Relaxed structures: CrZnO2

In CrZnO2, every Zn atom was replaced by Cd or Hg. Each began in the structure of CrZnO2, and the atoms and the lattice relaxed within its symmetry.

CrCdO2 (R-3m), spin-polarized, relaxed in PBEsol (VASP):
{"group": "R-3m", "cell": {"a": 2.913, "c": 20.621}, "sites": [["Cd", "3a", 0, 0, 0], ["Cr", "3b", 0, 0, 0.5], ["O", "6c", 0, 0, 0.1193]]}

CrHgO2 (R-3m), spin-polarized, relaxed in PBEsol (VASP):
{"group": "R-3m", "cell": {"a": 2.903, "c": 21.771}, "sites": [["Cr", "3b", 0, 0, 0.5], ["Hg", "3a", 0, 0, 0], ["O", "6c", 0, 0, 0.1225]]}

CrHgO2 (R-3m), held on the lattice of CrZnO2, spin-polarized, relaxed in r2SCAN (VASP):
{"group": "R-3m", "cell": {"a": 2.937, "c": 18.388}, "sites": [["Cr", "3b", 0, 0, 0.5], ["Hg", "3a", 0, 0, 0], ["O", "6c", 0, 0, 0.1174]]}

CrHgO2 (R-3m), held on the lattice of CrZnO2, spin-polarized, relaxed in PBEsol (VASP):
{"group": "R-3m", "cell": {"a": 2.876, "c": 18.821}, "sites": [["Cr", "3b", 0, 0, 0.5], ["Hg", "3a", 0, 0, 0], ["O", "6c", 0, 0, 0.1179]]}
